CuMn5O8 (I-4m2)

The starting structure is that of Co9Cu3O16 (C222), with Co replaced by Mn, and the Cu on one of its sites replaced by Mn.

VASP relaxed the atoms and the lattice in PBE+U, with PBE PAW potentials (O, Mn_pv, Cu), a 520 eV cutoff, Gaussian smearing of 0.05 eV, U = 3.9 eV on Mn d and 4×4×3 k-points along the computed cell's own vectors. r2SCAN was run once at that geometry, with no U, from the same starting spins. The spins are collinear and spin–orbit coupling is left out, so no moment has an orbital part. An atom's moment is the part within a sphere round it, so the atoms' moments needn't add up to the cell's. In a test, such moments on V to Ni lay typically 0.2 to 0.4 μB from measured ordered moments. In a test, a search of spin orders like the one below ended with antiparallel spins for three in four known antiferromagnets, and with parallel ones for seven in eight ferromagnets.

Computing times, on virtual CPUs of a shared Intel Xeon server
Method | k-points | Work | Runs | Total CPU time
PBE+U (VASP) | 4×4×3 | 1 cell of 28 atoms, relaxed | 6 | 5 h
r2SCAN (VASP) | 4×4×3 | 1 cell of 28 atoms, fixed geometry | 1 | 3.6 h
A total includes any relaxation, mostly from another method's geometry, and further runs for band edges, spin states, other properties or references, whose cells and meshes can differ.

In a metal, r2SCAN tends to overstate moments. The PBE+U formation energy is against the pure elements, each relaxed by the same method but with no U on Mn. It includes the fitted corrections of Wang et al. (2021) that the Materials Project uses: −0.687 eV for each O and −1.668 eV for each Mn. In a test on known compounds, such values lay typically 0.05 eV per atom from measured enthalpies, and over 0.18 in one case of ten. It doesn't show whether the crystal is stable against other compounds.

Net spin moment of the 28-atom cell: PBE+U gives 40.00 μB, r2SCAN gives 40.00 μB
Formation energy: PBE+U gives −1.860 eV/atom
Volume: PBE+U gives 11.45 Å³ per atom

In PBE+U the state given has antiparallel spins that don't cancel, and no gap or one of under 0.1 eV. Its spins started with sizes of 5 μB on Mn and 1 μB on Cu. The crystal was first relaxed from a start with parallel spins, and two other patterns of signs were then tried at that geometry. The first state is the one given. The nearest other had antiparallel spins that don't cancel, with a net moment of 20.00 μB for this cell, and lay 5 meV per atom of Cu or Mn above it. So small a difference leaves the true order open. The relaxation kept the symmetry of the atoms and their starting spins. Any distortions of under 0.02 Å were then averaged out. The crystal started in the space group C222 and ended in I-4m2.

The crystal is tetragonal (I-4m2). Its 28-atom cell in JSON:
{"lattice_angstrom": [[4.1707, -4.609, 0.0], [4.1707, 4.609, 0.0], [0.0, 0.0, 8.3414]], "species": ["O", "O", "O", "O", "O", "O", "O", "O", "O", "O", "O", "O", "O", "O", "O", "O", "Mn", "Mn", "Mn", "Mn", "Mn", "Mn", "Mn", "Mn", "Mn", "Mn", "Cu", "Cu"], "fractional": [[0.2726, 0.0063, 0.8606], [0.7274, 0.9937, 0.8606], [0.7312, 0.4932, 0.8878], [0.2688, 0.5068, 0.8878], [0.5068, 0.2688, 0.1122], [0.4932, 0.7312, 0.1122], [0.0063, 0.2726, 0.1394], [0.9937, 0.7274, 0.1394], [0.7726, 0.5063, 0.3606], [0.2274, 0.4937, 0.3606], [0.7688, 0.0068, 0.3878], [0.2312, 0.9932, 0.3878], [0.9932, 0.2312, 0.6122], [0.0068, 0.7688, 0.6122], [0.5063, 0.7726, 0.6394], [0.4937, 0.2274, 0.6394], [0.4988, 0.7495, 0.8759], [0.5012, 0.2505, 0.8759], [0.7495, 0.4988, 0.1241], [0.2505, 0.5012, 0.1241], [0.9988, 0.2495, 0.3759], [0.0012, 0.7505, 0.3759], [0.5, 0.5, 0.5], [0.7505, 0.0012, 0.6241], [0.2495, 0.9988, 0.6241], [0.0, 0.0, 0.0], [0.0, 0.5, 0.75], [0.5, 0.0, 0.25]]}

Spin moments in μB, in the same order of atoms:
PBE+U: −0.03 −0.03 −0.10 −0.10 −0.10 −0.10 −0.03 −0.03 −0.03 −0.03 −0.10 −0.10 −0.10 −0.10 −0.03 −0.03 3.93 3.93 3.93 3.93 3.93 3.93 4.55 3.93 3.93 4.55 −0.43 −0.43
r2SCAN: 0.04 0.04 −0.02 −0.02 −0.02 −0.02 0.04 0.04 0.04 0.04 −0.02 −0.02 −0.02 −0.02 0.04 0.04 3.77 3.77 3.77 3.77 3.77 3.77 4.42 3.77 3.77 4.42 −0.36 −0.36